Relaxed structures: Mo3S4

In Mo3S4, one Mo atom in 12 was replaced by V, Mn or In. All runs used one cell of 28 atoms, in which the atoms and the lattice relaxed.

V substituting for Mo in Mo3S4 (R-3), 1 in 12, spin-polarized, relaxed in r2SCAN:
28
Lattice="4.5983 2.7393 -7.2747 -4.6489 2.7507 -7.3023 0.0153 5.3047 7.2212" pbc="T T T"
S -0.041 5.442 -12.174
Mo -0.901 4.16 -10.321
Mo 1.512 5.325 -10.318
Mo -0.723 6.837 -10.323
S -1.592 3.125 -8.242
S 2.761 5.228 -8.208
S -1.237 7.983 -8.228
Mo 0.664 4.054 -7.919
Mo -1.545 5.558 -7.943
Mo 0.846 6.742 -7.944
S -0.001 5.469 -6.078
S -1.22 2.542 -4.618
S 3.044 5.756 -4.587
S -1.861 7.829 -4.617
S -3.059 5.008 -2.762
S 1.206 8.228 -2.776
S 1.824 2.908 -2.729
S -0.038 5.43 -1.231
V -0.766 6.886 0.462
Mo -0.854 4.093 0.603
Mo 1.507 5.226 0.622
S 1.46 7.635 0.84
S 1.213 2.801 0.904
S -2.744 5.625 0.856
Mo 0.854 6.595 2.949
Mo 0.689 3.896 3.002
Mo -1.521 5.434 2.966
S 0.029 5.308 4.83

V substituting for Mo in Mo3S4 (R-3), 1 in 12, spin-polarized, relaxed in PBEsol (doubtful):
28
Lattice="4.5399 2.6764 -7.2289 -4.5643 2.6761 -7.2445 0.0124 5.2302 7.1918" pbc="T T T"
S -0.018 5.31 -12.08
Mo 1.551 5.193 -10.258
Mo -0.898 4.038 -10.239
Mo -0.684 6.723 -10.25
S -1.569 3.037 -8.159
S 2.748 5.087 -8.155
S -1.19 7.837 -8.173
Mo 0.672 3.923 -7.851
Mo -1.547 5.45 -7.859
Mo 0.882 6.618 -7.868
S 0.005 5.345 -6.025
S -1.198 2.508 -4.629
S 2.97 5.654 -4.551
S -1.804 7.662 -4.574
S 1.789 2.881 -2.692
S -2.964 4.906 -2.724
S 1.18 8.053 -2.733
S -0.048 5.333 -1.22
V -0.683 6.738 0.501
Mo -0.87 4.006 0.607
Mo 1.519 5.124 0.61
S 1.164 2.723 0.903
S -2.71 5.568 0.863
S 1.49 7.518 0.883
Mo 0.682 3.818 2.986
Mo -1.532 5.373 2.961
Mo 0.877 6.515 2.971
S 0.018 5.216 4.812

Mn substituting for Mo in Mo3S4 (R-3), 1 in 12, relaxed in r2SCAN:
28
Lattice="4.6455 2.6764 -7.2188 -4.6697 2.68 -7.2323 0.0087 5.334 7.2173" pbc="T T T"
S -0.01 5.285 -12.069
Mo 1.55 5.241 -10.253
Mo -0.871 4.037 -10.19
Mo -0.711 6.695 -10.189
S -1.589 3.01 -8.067
S -1.231 7.858 -8.111
Mo 0.645 4.061 -7.931
Mo -1.594 5.434 -7.823
Mo 0.874 6.674 -7.842
S -0.031 5.43 -5.998
S -1.194 2.521 -4.61
S 3.106 5.679 -4.527
S -1.88 7.764 -4.546
S 1.845 2.817 -2.688
S -3.059 4.962 -2.687
S 1.219 8.156 -2.745
S -0.077 5.494 -1.151
S -1.835 2.507 -0.948
Mo -0.857 4.087 0.598
Mo 1.502 5.25 0.623
Mn -0.678 6.686 0.698
S 1.465 7.635 0.838
S -2.719 5.638 0.87
S 1.221 2.815 0.962
Mo -1.493 5.437 2.926
Mo 0.836 6.593 2.921
Mo 0.694 3.894 3.047
S 0.012 5.331 4.837

Mn substituting for Mo in Mo3S4 (R-3), 1 in 12, relaxed in PBEsol:
28
Lattice="4.5095 2.5914 -7.1504 -4.6108 2.6481 -7.1942 0.0015 5.2555 7.1782" pbc="T T T"
S -0.11 5.219 -11.984
Mo 1.478 5.109 -10.188
Mo -0.945 3.936 -10.121
Mo -0.766 6.628 -10.137
S -1.241 7.737 -8.064
S -1.62 2.94 -7.997
Mo 0.608 3.864 -7.779
Mo -1.627 5.345 -7.758
Mo 0.824 6.534 -7.786
S -0.066 5.269 -5.932
S -1.169 2.504 -4.594
S 2.906 5.57 -4.48
S -1.877 7.618 -4.503
S -3.001 4.9 -2.704
S 1.121 7.989 -2.667
S 1.77 2.799 -2.641
S -0.079 5.407 -1.143
S -1.803 2.419 -0.956
Mo -0.908 4.013 0.587
Mo 1.493 5.127 0.623
Mn -0.683 6.649 0.658
S -2.706 5.584 0.85
S 1.13 2.729 0.945
S 1.468 7.484 0.889
Mo -1.547 5.388 2.931
Mo 0.635 3.823 3.002
Mo 0.847 6.51 2.957
S -0.039 5.242 4.812

Mn substituting for Mo in Mo3S4 (R-3), 1 in 12, relaxed in HSE06:
28
Lattice="4.6464 2.6899 -7.208 -4.6648 2.6745 -7.2248 0.0221 5.2967 7.1913" pbc="T T T"
S 0.022 5.252 -12.039
Mo -0.859 4.049 -10.187
Mo 1.539 5.247 -10.209
Mo -0.702 6.665 -10.169
S -1.581 3.034 -8.087
S -1.212 7.838 -8.096
Mo 0.627 4.099 -7.969
Mo -1.606 5.446 -7.82
Mo 0.887 6.679 -7.833
S -3.417 5.492 -6.265
S -0.056 5.476 -6.027
S -1.187 2.512 -4.577
S -1.871 7.716 -4.569
S 3.153 5.655 -4.534
S 1.223 8.126 -2.781
S 1.852 2.8 -2.704
S -3.061 4.942 -2.669
S -0.076 5.479 -1.144
S -1.844 2.501 -0.936
Mo -0.83 4.08 0.602
Mo 1.499 5.239 0.61
Mn -0.658 6.628 0.721
S 1.448 7.613 0.808
S -2.7 5.61 0.869
Mo -1.446 5.4 2.898
Mo 0.842 6.528 2.871
Mo 0.707 3.836 3.046
S 0.05 5.299 4.794

In substituting for Mo in Mo3S4 (R-3), 1 in 12, relaxed in r2SCAN:
28
Lattice="4.6415 2.8448 -7.318 -4.7678 2.9389 -7.3595 -0.0177 5.3473 7.1793" pbc="T T T"
S 0.022 5.789 -12.254
Mo -0.924 4.494 -10.387
Mo 1.496 5.58 -10.372
Mo -0.759 7.104 -10.394
S -1.942 3.524 -8.465
S -1.332 8.251 -8.305
S 2.692 5.403 -8.235
Mo 0.53 4.316 -8.078
Mo 0.727 6.91 -8.095
Mo -1.681 5.852 -8.018
S 1.757 8.439 -6.458
S -0.178 5.616 -6.19
S -1.949 8.123 -4.693
S 3.08 5.893 -4.584
S -1.193 2.575 -4.55
S 1.156 8.511 -2.919
S 1.852 3.043 -2.797
S -3.117 5.177 -2.84
S 0.003 5.293 -1.295
In -0.991 7.143 0.13
Mo 1.501 5.322 0.623
Mo -0.873 4.126 0.662
S 1.505 7.763 0.747
S 1.188 2.868 0.885
Mo -1.515 5.491 2.945
Mo 0.852 6.669 2.886
Mo 0.706 3.994 2.96
S 0.011 5.411 4.799

In substituting for Mo in Mo3S4 (R-3), 1 in 12, relaxed in PBEsol:
28
Lattice="4.5374 2.8035 -7.2312 -4.6771 2.8457 -7.3021 0.0337 5.236 7.1134" pbc="T T T"
S -0.022 5.616 -12.152
Mo -0.952 4.337 -10.323
Mo 1.475 5.439 -10.257
Mo -0.762 7.007 -10.329
S -1.94 3.415 -8.404
S -1.243 8.108 -8.233
S 2.636 5.248 -8.131
Mo 0.517 4.17 -7.955
Mo -1.65 5.723 -7.953
Mo 0.787 6.836 -7.934
S 1.719 8.33 -6.346
S -0.116 5.557 -6.102
S -1.878 7.886 -4.668
S 3.007 5.794 -4.558
S -1.173 2.556 -4.517
S 1.114 8.273 -2.86
S 1.803 3.029 -2.75
S -3.039 5.048 -2.796
S 0.072 5.106 -1.365
In -0.859 6.954 0.103
Mo -0.887 4.019 0.595
Mo 1.532 5.187 0.585
S 1.568 7.633 0.764
S 1.177 2.788 0.884
Mo 0.906 6.563 2.892
Mo 0.72 3.862 2.969
Mo -1.504 5.415 2.952
S 0.048 5.3 4.781

In substituting for Mo in Mo3S4 (R-3), 1 in 12, relaxed in HSE06:
28
Lattice="4.6533 2.8531 -7.3184 -4.7291 2.9368 -7.3318 -0.033 5.3747 7.1747" pbc="T T T"
S 0.078 5.853 -12.205
Mo -0.863 4.522 -10.356
Mo 1.538 5.581 -10.361
Mo -0.68 7.076 -10.326
S -1.907 3.547 -8.463
S -1.3 8.228 -8.278
S 2.717 5.402 -8.199
Mo 0.753 6.873 -8.115
Mo 0.552 4.301 -8.035
Mo -1.623 5.858 -7.999
S 1.76 8.433 -6.449
S -0.161 5.585 -6.186
S -1.908 8.188 -4.656
S -1.199 2.543 -4.597
S 3.08 5.938 -4.557
S 1.869 3.038 -2.812
S -3.069 5.162 -2.837
S 1.242 8.588 -2.844
S 0.006 5.295 -1.253
In -1.051 7.133 0.082
Mo -0.863 4.165 0.714
Mo 1.509 5.377 0.652
S 1.45 7.781 0.749
S 1.185 2.933 0.856
Mo 0.685 4.082 2.899
Mo 0.837 6.712 2.878
Mo -1.527 5.511 2.959
S 0.023 5.452 4.765
